Relaxed structures: CoCuSbAs

Films of CoCuSbAs with (11-20) faces were cut to different thicknesses. Each has the bulk's composition, and bare surfaces. The in-plane lattice was held at the bulk's, and all atoms relaxed.

The (11-20) surface of CoCuSbAs (P3m1), 3.8 Å film, relaxed in PBEsol (VASP):
8
Lattice="5.0736 0 0 0 6.6097 0 0 0 14.9081" pbc="T T F"
Sb 3.93 1.652 6.066
As 1.132 4.957 6.401
Co 0.022 0 7.454
Cu 2.527 0 7.454
Co 0.022 3.305 7.454
Cu 2.527 3.305 7.454
As 1.132 1.653 8.507
Sb 3.93 4.957 8.843

The (11-20) surface of CoCuSbAs (P3m1), 5.7 Å film, relaxed in PBEsol (VASP):
12
Lattice="5.0736 0 0 0 6.6097 0 0 0 16.8163" pbc="T T F"
Sb 4.235 1.229 6.219
As 1.236 5.312 6.62
Cu 2.427 2.999 6.783
Co 5.011 3.483 7.041
Cu 2.725 0.559 8.408
As 0.882 1.958 8.408
Sb 3.412 4.724 8.408
Co 0.142 6.372 8.408
Co 5.011 3.483 9.776
Cu 2.427 2.999 10.034
As 1.236 5.312 10.197
Sb 4.235 1.229 10.597

The (11-20) surface of CoCuSbAs (P3m1), 7.6 Å film, relaxed in PBEsol (VASP):
16
Lattice="5.0736 0 0 0 6.6097 0 0 0 18.7244" pbc="T T F"
Sb 3.533 1.407 6.156
As 0.795 5.197 6.438
Co 0.113 3.054 6.987
Cu 2.586 3.698 6.957
Co 5.005 0.345 7.829
Cu 2.406 6.224 8.008
As 1.566 1.908 8.283
Sb 4.291 4.606 8.667
Sb 4.291 1.301 10.057
As 1.566 5.213 10.441
Cu 2.406 2.919 10.716
Co 5.005 3.65 10.896
Co 0.113 6.359 11.737
Cu 2.586 0.393 11.767
As 0.795 1.892 12.287
Sb 3.533 4.712 12.569
